Tetragonal YPtP2 from first principles

YPtP2 was modelled from YNiP2 (I-4m2) by replacing Ni by Pt.

Method
The geometry is from r2SCAN (500 eV cutoff) under symmetry constraints. Values from the hybrid HSE06 follow a separate relaxation.

Computing times, on virtual CPUs of a shared AMD EPYC server
Method | k-points | One run
r2SCAN | 11×11×11 | 42 s on 1 CPU
r2SCAN+rVV10 | 11×11×11 | 28 s on 1 CPU
HSE06 | 9×9×9 | 56 s on 4 CPUs
One run is the wall time to compute the 4-atom cell from scratch, at fixed geometry with those k-points, plus any analysis of its bands, orbitals and charges, which differs between methods.

The formation energy's elemental references include orthorhombic P. The plasma energy is the unscreened one, from the bands' slopes on the Fermi surface, which was sampled on a fine grid of its own, and not on the k-mesh. It is not the plasmon's energy, which is shifted by transitions between bands. Among metals that have been measured, Drude fits to optical data mostly come within 10% of such values for simple and noble metals. They are up to about 40% lower for transition metals and their compounds, and lower still for strongly correlated ones. The mean over directions is a root mean square. Spin-orbit coupling can matter with Pt: in tests on metals with 5d elements, it lowered the plasma energy by 5% typically and 17% at most. The resistivity is only the part that phonons cause in a perfect, ordered crystal, by the Boltzmann equation with harmonic phonons and no thermal expansion. In tests, half of 74 compounds measured 1.1 to 2 times r2SCAN's value, or 1.2 to 2.1 times PBEsol's, in part from their defects. A quarter measured more, carbides often several times as much, and a few about a third less than was computed. Spin-orbit coupling is left out, and can matter with Pt: in tests with Ta, W, Re, Ir and Pt, leaving it out put the resistivity 4 to 36% low. The mean over directions is the inverse of the mean conductivity, and is near a polycrystal's value. HSE06 tends to make a metal's bands too wide and its moments too large, so a GGA is often nearer to measurement.

Structure
{"space_group": "I-4m2 (No. 119)", "abc_angstrom": [3.924, 3.924, 9.646], "angles": [90, 90, 90], "sites": [["P", "4e", 0, 0, 0.385], ["Pt", "2c", 0, 0.5, 0.25], ["Y", "2a", 0, 0, 0]]}

Stability
At 0 K, r2SCAN finds no imaginary vibration in a supercell of 256 atoms.

Properties
Formation energy (eV/atom): r2SCAN gives −1.214, HSE06 gives −1.231
Volume per atom (Å³): r2SCAN gives 18.56, HSE06 gives 18.38
Resistivity from phonons at 300 K (mean over directions), in μΩ cm: r2SCAN gives 29.8
Drude plasma energy (mean over directions), in eV: r2SCAN gives 4.74

It has no band gap in r2SCAN. It has none in HSE06 either.